Monoclinic Rb2K4Cr2O7 from first principles

The starting structure is that of K6Co2O7 (P21/c), with Co replaced by Cr, and the K on one of its sites replaced by Rb.

Method
VASP relaxed the atoms and the lattice in PBE+U, with PBE PAW potentials (O, K_sv, Cr_pv, Rb_sv), a 520 eV cutoff, Gaussian smearing of 0.05 eV, U = 3.7 eV on Cr d and 4×3×3 k-points along the computed cell's own vectors. r2SCAN was run once at that geometry, with no U, from the same starting spins. Its potential for Cr has the 3p shell in the core. The spins are collinear and spin–orbit coupling is left out, so no moment has an orbital part. An atom's moment is the part within a sphere round it, so the atoms' moments needn't add up to the cell's. In a test, such moments on V to Ni lay typically 0.2 to 0.4 μB from measured ordered moments. In a test, a search of spin orders like the one below ended with antiparallel spins for three in four known antiferromagnets, and with parallel ones for seven in eight ferromagnets.

Computing times, on virtual CPUs of a shared Intel Xeon server
Method | k-points | Work | Runs | Total CPU time
PBE+U (VASP) | 4×3×3 | 1 cell of 30 atoms, relaxed | 6 | 7.2 h
r2SCAN (VASP) | 4×3×3 | 1 cell of 30 atoms, fixed geometry | 1 | 2.6 h
A total includes any relaxation, mostly from another method's geometry, and further runs for band edges, spin states, other properties or references, whose cells and meshes can differ.

The PBE+U formation energy is against the pure elements, each relaxed by the same method but with no U on Cr. It includes the fitted corrections of Wang et al. (2021) that the Materials Project uses: −0.687 eV for each O and −1.999 eV for each Cr. In a test on known compounds, such values lay typically 0.05 eV per atom from measured enthalpies, and over 0.18 in one case of ten. It doesn't show whether the crystal is stable against other compounds.

Structure
The crystal is monoclinic (P21/c). Its 30-atom cell in fractional coordinates:
a, b, c = 6.748, 9.297, 11.418 Å; α, β, γ = 90°, 124.07°, 90°
O 0.5 0.5 0.5
O 0.5 0 0
O 0.9537 0.672 0.6429
O 0.0463 0.172 0.8571
O 0.5009 0.2983 0.9271
O 0.4991 0.7983 0.5729
O 0.4991 0.7017 0.0729
O 0.5009 0.2017 0.4271
O 0.2528 0.4147 0.1985
O 0.7472 0.9147 0.3015
O 0.7472 0.5853 0.8015
O 0.2528 0.0853 0.6985
O 0.9537 0.828 0.1429
O 0.0463 0.328 0.3571
K 0.4052 0.7941 0.7807
K 0.5948 0.2941 0.7193
K 0.2065 0.4732 0.9526
K 0.7935 0.9732 0.5474
K 0.7935 0.5268 0.0474
K 0.2065 0.0268 0.4526
K 0.5948 0.2059 0.2193
K 0.4052 0.7059 0.2807
Cr 0.3154 0.3587 0.3654
Cr 0.6846 0.8587 0.1346
Cr 0.6846 0.6413 0.6346
Cr 0.3154 0.1413 0.8654
Rb 0.9546 0.3512 0.5772
Rb 0.0454 0.8512 0.9228
Rb 0.0454 0.6488 0.4228
Rb 0.9546 0.1488 0.0772

Spin moments in μB, in the same order of atoms:
PBE+U: 0.00 0.00 0.02 −0.02 −0.01 0.01 0.01 −0.01 −0.02 0.02 0.02 −0.02 0.02 −0.02 0.00 0.00 0.00 0.00 0.00 0.00 0.00 0.00 1.94 −1.94 −1.94 1.94 0.00 0.00 0.00 0.00
r2SCAN: 0.00 0.00 −0.01 0.01 0.02 −0.02 −0.02 0.02 0.01 −0.01 −0.01 0.01 −0.01 0.01 0.00 0.00 0.00 0.00 0.00 0.00 0.00 0.00 1.79 −1.79 −1.79 1.79 0.00 0.00 0.00 0.00

Results
Net spin moment of the 30-atom cell: PBE+U gives 0.00 μB, r2SCAN gives 0.00 μB
Formation energy: PBE+U gives −1.921 eV/atom
Volume: PBE+U gives 19.78 Å³ per atom

In PBE+U the state given has antiparallel spins that cancel, and a gap at the computed k-points. Its spins started with sizes of 4 μB on Cr. The crystal was first relaxed from a start with parallel spins, and two other patterns of signs were then tried at that geometry. The lower lay 27 meV per atom of Cr below the first state, so it was relaxed in its turn and is the one given. The first had parallel spins, with a net moment of 8.00 μB for this cell. An order that wasn't tried may lie lower. The relaxation kept the symmetry of the atoms and their starting spins. Any distortions of under 0.02 Å were then averaged out.